Crystal record: TiMnSn (P321)

The starting structure is that of ZrRhSn (P-62c), with Rh replaced by Mn, and Zr replaced by Ti.

VASP relaxed the atoms and the lattice in PBE, with PBE PAW potentials (Ti_pv, Mn_pv, Sn_d), a 520 eV cutoff, Gaussian smearing of 0.1 eV and 4×4×4 k-points along the computed cell's own vectors. The spins are collinear and spin–orbit coupling is left out, so no moment has an orbital part. An atom's moment is the part within a sphere round it, so the atoms' moments needn't add up to the cell's. In a test, such moments on V to Ni lay typically 0.2 to 0.4 μB from measured ordered moments. In a test, a search of spin orders like the one below ended with antiparallel spins for three in four known antiferromagnets, and with parallel ones for seven in eight ferromagnets.

Computing times, on virtual CPUs of a shared Intel Xeon server
Method | k-points | Work | Runs | Total CPU time
PBE (VASP) | 4×4×4 | 1 cell of 18 atoms, relaxed | 10 | 4 h
A total includes any relaxation, mostly from another method's geometry, and further runs for band edges, spin states, other properties or references, whose cells and meshes can differ.

A machine-learned potential finds that the relaxed structure, once disturbed, distorts and gains about 51 meV per atom or more. The relaxed crystal lies within 0.1 Å of the higher symmetry P-62m. In a test of crystals so near a higher symmetry, about one in twenty had stopped over 1 meV per atom short of its minimum. The PBE formation energy is against the pure elements, each relaxed by the same method, and has no fitted corrections. In a test on known compounds, such values lay typically 0.05 eV per atom from measured enthalpies, and over 0.18 in one case of ten. It doesn't show whether the crystal is stable against other compounds.

Property | Method and value
Net spin moment of the 18-atom cell | PBE gives 0.00 μB
Formation energy | PBE gives −0.090 eV/atom
Volume | PBE gives 17.06 Å³ per atom

In PBE the state given has antiparallel spins that cancel, and no gap or one of under 0.1 eV. Its spins started with sizes of 4 μB on Mn. The crystal was first relaxed from a start with parallel spins, and two other patterns of signs were then tried at that geometry. The lower lay 42 meV per atom of Mn below the first state, so it was relaxed in its turn and is the one given. The first had antiparallel spins that don't cancel, with a net moment of 9.42 μB for this cell. An order that wasn't tried may lie lower. The relaxation kept the symmetry of the atoms and their starting spins. Any distortions of under 0.02 Å were then averaged out. The crystal started in the space group P-62c and ended in P321. That change may belong to this one state at 0 K, and need not be seen in a sample.

The crystal is trigonal (P321). Its 18-atom cell in JSON:
{"lattice_angstrom": [[7.5312, 0.0, 0.0], [-3.7656, 6.5222, 0.0], [0.0, 0.0, 6.2507]], "species": ["Ti", "Ti", "Ti", "Ti", "Ti", "Ti", "Mn", "Mn", "Mn", "Mn", "Mn", "Mn", "Sn", "Sn", "Sn", "Sn", "Sn", "Sn"], "fractional": [[0.6291, 0.0, 0.75], [0.3709, 0.3709, 0.75], [0.0, 0.6291, 0.75], [0.6291, 0.0, 0.25], [0.3709, 0.3709, 0.25], [0.0, 0.6291, 0.25], [0.6667, 0.3333, 0.0068], [0.6667, 0.3333, 0.5068], [0.3333, 0.6667, 0.9932], [0.3333, 0.6667, 0.4932], [0.0, 0.0, 0.75], [0.0, 0.0, 0.25], [0.2941, 0.0, 0.0], [0.7059, 0.7059, 0.5], [0.0, 0.2941, 0.5], [0.0, 0.2941, 0.0], [0.7059, 0.7059, 0.0], [0.2941, 0.0, 0.5]]}

Spin moments in μB, in the same order of atoms:
PBE: −0.26 −0.26 −0.26 0.26 0.26 0.26 2.77 −2.77 −2.77 2.77 2.44 −2.44 0.00 0.00 0.00 0.00 0.00 0.00